Tetragonal LaZr8 from first principles

The starting structure is a calculated one from the Alexandria database (agm005503768).

Our DFT code relaxed the cell in r2SCAN, with our DFT code's soft PAW datasets, plane waves to 500 eV, Gaussian smearing of 0.1 eV. That geometry also served for the hybrid HSE06 (our DFT code). A copy was also relaxed with PBEsol (our DFT code) and the machine-learned potential PET-OMAD-S.

Computing times, on virtual CPUs of a shared AMD EPYC server
Method | k-points | One run
r2SCAN (our DFT code) | 7×7×7 | 79 s on 1 CPU
r2SCAN (VASP) | 7×7×7 | not given
PBEsol (our DFT code) | 7×7×7 | 51 s on 1 CPU
TASK (VASP) | 7×7×7 | not given
r2SCAN+SOC (our DFT code) | 7×7×7 | 82 s on 2 CPUs
HSE06 (our DFT code) | 7×7×7 | 56 s on 12 CPUs
PET-OMAD-S | n/a | under 1 s on 1 CPU
One run is the wall time to compute the 9-atom cell from scratch, at fixed geometry with those k-points, plus any analysis of its bands, orbitals and charges, which differs between methods.

HSE06 tends to make a metal's bands too wide and its moments too large, so a GGA is often nearer to measurement. The density of states is a broadened average over interpolated bands, and can be 20% or more from the value at the Fermi level itself.

The crystal is tetragonal (I4/mmm). Its primitive cell in fractional coordinates:
a, b, c = 7.309, 7.309, 7.309 Å; α, β, γ = 95.51°, 95.51°, 143.88°
Zr 0.3273 0.3273 0.6547
Zr 0.6727 0.6727 0.3453
Zr 0.3273 0.6727 0
Zr 0.6727 0.3273 0
Zr 0 0.3375 0.3375
Zr 0 0.6625 0.6625
Zr 0.3375 0 0.3375
Zr 0.6625 0 0.6625
La 0 0 0

Property | r2SCAN | HSE06 | PBEsol | PET-OMAD-S
Formation energy (eV/atom) | 0.110 | n/a | 0.083 | 0.104
Volume per atom (Å³) | 24.32 | n/a | 23.10 | 23.26
Bulk modulus (GPa) | n/a | n/a | 82 | 74
Density of states at E_F (states/eV per atom) | 1.39 | 1.10 | 1.41 | n/a
Shear modulus (GPa) | n/a | n/a | 27 | 12
Debye temperature from elasticity (K) | n/a | n/a | 233 | 159
Highest phonon at Γ (cm⁻¹) | n/a | n/a | 170 | 163

It has no band gap in r2SCAN, and the states at the Fermi level are mainly Zr d. It has none in HSE06 either.

At 0 K, PBEsol finds no imaginary vibration at the zone centre. In r2SCAN it is unstable against its elements.